Relaxed structures: Zr2RuC

In Zr2RuC, every C atom was replaced by B, N or Si. Each began in the structure of Zr2RuC, and the atoms and the lattice relaxed within its symmetry.

Zr2RuC (P63/mmc), relaxed in AM05 (Quantum ESPRESSO):
{"group": "P6_3/mmc", "cell": {"a": 3.205, "c": 13.627}, "sites": [["C", "2a", 0, 0, 0], ["Ru", "2d", "1/3", "2/3", 0.75], ["Zr", "4f", "1/3", "2/3", 0.0985]]}

Zr2RuB (P63/mmc), relaxed in AM05 (Quantum ESPRESSO):
{"group": "P6_3/mmc", "cell": {"a": 3.261, "c": 13.808}, "sites": [["B", "2a", 0, 0, 0], ["Ru", "2d", "1/3", "2/3", 0.75], ["Zr", "4f", "1/3", "2/3", 0.1056]]}

Zr2RuB (P63/mmc), relaxed in r2SCAN (our DFT code):
{"group": "P6_3/mmc", "cell": {"a": 3.337, "c": 13.652}, "sites": [["B", "2a", 0, 0, 0], ["Ru", "2d", "1/3", "2/3", 0.75], ["Zr", "4f", "1/3", "2/3", 0.1048]]}

Zr2RuN (P63/mmc), relaxed in AM05 (Quantum ESPRESSO):
{"group": "P6_3/mmc", "cell": {"a": 3.165, "c": 13.596}, "sites": [["N", "2a", 0, 0, 0], ["Ru", "2d", "1/3", "2/3", 0.75], ["Zr", "4f", "1/3", "2/3", 0.0983]]}

Zr2RuN (P63/mmc), relaxed in r2SCAN (our DFT code):
{"group": "P6_3/mmc", "cell": {"a": 3.206, "c": 13.628}, "sites": [["N", "2a", 0, 0, 0], ["Ru", "2d", "1/3", "2/3", 0.75], ["Zr", "4f", "1/3", "2/3", 0.0996]]}

Zr2RuSi (P63/mmc), unstable to distortion according to a learned potential, relaxed in AM05 (Quantum ESPRESSO):
{"group": "P6_3/mmc", "cell": {"a": 3.315, "c": 15.355}, "sites": [["Ru", "2d", "1/3", "2/3", 0.75], ["Si", "2a", 0, 0, 0], ["Zr", "4f", "1/3", "2/3", 0.1254]]}

Zr2RuSi (P63/mmc), unstable to distortion according to a learned potential, relaxed in r2SCAN (our DFT code):
{"group": "P6_3/mmc", "cell": {"a": 3.396, "c": 15.155}, "sites": [["Ru", "2d", "1/3", "2/3", 0.75], ["Si", "2a", 0, 0, 0], ["Zr", "4f", "1/3", "2/3", 0.1245]]}

Zr2RuN (P63/mmc), held on the lattice of Zr2RuC, relaxed in PBEsol (our DFT code):
{"group": "P6_3/mmc", "cell": {"a": 3.21, "c": 13.613}, "sites": [["N", "2a", 0, 0, 0], ["Ru", "2d", "1/3", "2/3", 0.75], ["Zr", "4f", "1/3", "2/3", 0.0985]]}

Zr2RuN (P63/mmc), held on the lattice of Zr2RuC, relaxed in AM05 (Quantum ESPRESSO):
{"group": "P6_3/mmc", "cell": {"a": 3.205, "c": 13.627}, "sites": [["N", "2a", 0, 0, 0], ["Ru", "2d", "1/3", "2/3", 0.75], ["Zr", "4f", "1/3", "2/3", 0.0983]]}

Zr2RuN (P63/mmc), held on the lattice of Zr2RuC, relaxed in r2SCAN (our DFT code):
{"group": "P6_3/mmc", "cell": {"a": 3.258, "c": 13.587}, "sites": [["N", "2a", 0, 0, 0], ["Ru", "2d", "1/3", "2/3", 0.75], ["Zr", "4f", "1/3", "2/3", 0.0998]]}
